Relaxed structures: Ga2AlN2P

Biaxial strain was applied to Ga2AlN2P in the (0001) plane. Positive strain is tensile. Indices refer to the conventional cell of the ordered crystal (P3m1). The atoms and the rest of the lattice relaxed, so that the only stress is the imposed one.

Ga2AlN2P (P3m1), -1.5% biaxial strain in the (0001) plane, relaxed in PBE:
{"group": "P3m1", "cell": {"a": 3.348, "c": 17.049}, "sites": [["Al", "1a", 0, 0, 0.8653], ["Al", "1b", "1/3", "2/3", 0.0067], ["Ga", "1a", 0, 0, 0.1534], ["Ga", "1a", 0, 0, 0.508], ["Ga", "1b", "1/3", "2/3", 0.3035], ["Ga", "1b", "1/3", "2/3", 0.6588], ["N", "1a", 0, 0, 0.036], ["N", "1b", "1/3", "2/3", 0.1872], ["N", "1b", "1/3", "2/3", 0.5432], ["N", "1b", "1/3", "2/3", 0.8945], ["P", "1a", 0, 0, 0.3683], ["P", "1a", 0, 0, 0.725]]}

Ga2AlN2P (P3m1), -0.75% biaxial strain in the (0001) plane, relaxed in PBE:
{"group": "P3m1", "cell": {"a": 3.373, "c": 16.974}, "sites": [["Al", "1a", 0, 0, 0.8657], ["Al", "1b", "1/3", "2/3", 0.0069], ["Ga", "1a", 0, 0, 0.1536], ["Ga", "1a", 0, 0, 0.5082], ["Ga", "1b", "1/3", "2/3", 0.3039], ["Ga", "1b", "1/3", "2/3", 0.6592], ["N", "1a", 0, 0, 0.0358], ["N", "1b", "1/3", "2/3", 0.1869], ["N", "1b", "1/3", "2/3", 0.5429], ["N", "1b", "1/3", "2/3", 0.8944], ["P", "1a", 0, 0, 0.3679], ["P", "1a", 0, 0, 0.7247]]}

Ga2AlN2P (P3m1), +0.75% biaxial strain in the (0001) plane, relaxed in PBE:
{"group": "P3m1", "cell": {"a": 3.424, "c": 16.834}, "sites": [["Al", "1a", 0, 0, 0.8666], ["Al", "1b", "1/3", "2/3", 0.0073], ["Ga", "1a", 0, 0, 0.1539], ["Ga", "1a", 0, 0, 0.5085], ["Ga", "1b", "1/3", "2/3", 0.3044], ["Ga", "1b", "1/3", "2/3", 0.66], ["N", "1a", 0, 0, 0.0353], ["N", "1b", "1/3", "2/3", 0.1862], ["N", "1b", "1/3", "2/3", 0.5425], ["N", "1b", "1/3", "2/3", 0.8943], ["P", "1a", 0, 0, 0.3668], ["P", "1a", 0, 0, 0.7241]]}

Ga2AlN2P (P3m1), +1.5% biaxial strain in the (0001) plane, relaxed in PBE:
{"group": "P3m1", "cell": {"a": 3.45, "c": 16.765}, "sites": [["Al", "1a", 0, 0, 0.8671], ["Al", "1b", "1/3", "2/3", 0.0075], ["Ga", "1a", 0, 0, 0.1539], ["Ga", "1a", 0, 0, 0.5087], ["Ga", "1b", "1/3", "2/3", 0.3046], ["Ga", "1b", "1/3", "2/3", 0.6604], ["N", "1a", 0, 0, 0.035], ["N", "1b", "1/3", "2/3", 0.1857], ["N", "1b", "1/3", "2/3", 0.5424], ["N", "1b", "1/3", "2/3", 0.8943], ["P", "1a", 0, 0, 0.3663], ["P", "1a", 0, 0, 0.7239]]}

Ga2AlN2P (P3m1), +1.5% biaxial strain in the (0001) plane, other dimensions held, relaxed in PBE:
{"group": "P3m1", "cell": {"a": 3.45, "c": 16.905}, "sites": [["Al", "1a", 0, 0, 0.8665], ["Al", "1b", "1/3", "2/3", 0.0073], ["Ga", "1a", 0, 0, 0.1538], ["Ga", "1a", 0, 0, 0.5086], ["Ga", "1b", "1/3", "2/3", 0.3045], ["Ga", "1b", "1/3", "2/3", 0.6602], ["N", "1a", 0, 0, 0.0354], ["N", "1b", "1/3", "2/3", 0.1863], ["N", "1b", "1/3", "2/3", 0.5427], ["N", "1b", "1/3", "2/3", 0.8944], ["P", "1a", 0, 0, 0.3665], ["P", "1a", 0, 0, 0.7238]]}
